Trigonal Sc2In2Al3GaO12 from first principles

Sc2In2Al3GaO12 was derived from ScInAl2O6 (R3; itself made from In2O3 by substitution) by replacing 25% of the Al by Ga in an ordered pattern.

Method
We optimised the atoms and lattice with plane-wave PBE in Quantum ESPRESSO, keeping the symmetry. For comparison we relaxed it with the machine-learned potential SevenNet-0.

Computing times, on virtual CPUs of a shared server
Method | k-points | One run
PBE (Quantum ESPRESSO) | 5×5×5 | 3.2 min on 8 CPUs
revTPSS (VASP) | 5×5×5 | not given
SevenNet-0 | n/a | under 1 s on 1 CPU
One run is the wall time to compute the 20-atom cell from scratch, at fixed geometry with those k-points, plus any analysis of its bands, orbitals and charges, which differs between methods.

Structure
data_Sc2In2Al3GaO12
_symmetry_space_group_name_H-M 'R3'
_symmetry_Int_Tables_number 146
_cell_length_a 5.18
_cell_length_b 5.18
_cell_length_c 27.21
_cell_angle_alpha 90
_cell_angle_beta 90
_cell_angle_gamma 120
loop_
_atom_site_label
_atom_site_fract_x
_atom_site_fract_y
_atom_site_fract_z
O1 0.0515 0.3187 0.1272
O2 0.0108 0.3934 0.2918
O3 0.0216 0.6339 0.0454
O4 0.3441 0.2894 0.2108
Ga1 0 0 0.6775
Al1 0 0 0.1769
Al2 0 0 0.9239
Al3 0 0 0.4258
Sc1 0 0 0.5682
Sc2 0 0 0.0698
In1 0 0 0.8166
In2 0 0 0.316

Sc has 6 O at 2.06 to 2.20 Å; Al has 6 O at 1.90 to 2.05 Å; In has 6 O at 2.12 to 2.30 Å.

Properties
Band gap (eV): PBE gives 3.32
Formation energy (eV/atom): PBE gives −2.561, SevenNet-0 gives −2.614
Volume per atom (Å³): PBE gives 10.54, SevenNet-0 gives 10.57
Bulk modulus (GPa): SevenNet-0 gives 167
Harmonic-mean electron mass (m_e): PBE gives 0.375

In PBE the gap is nearly direct in this ordered cell; the valence edge is mainly O p.

Stability
At 0 K, SevenNet-0 finds no imaginary vibration in a supercell of 80 atoms. Its PBE energy of mixing from ScInAl2O6 and ScInGa2O6 in the R3 structure is +3 meV/atom.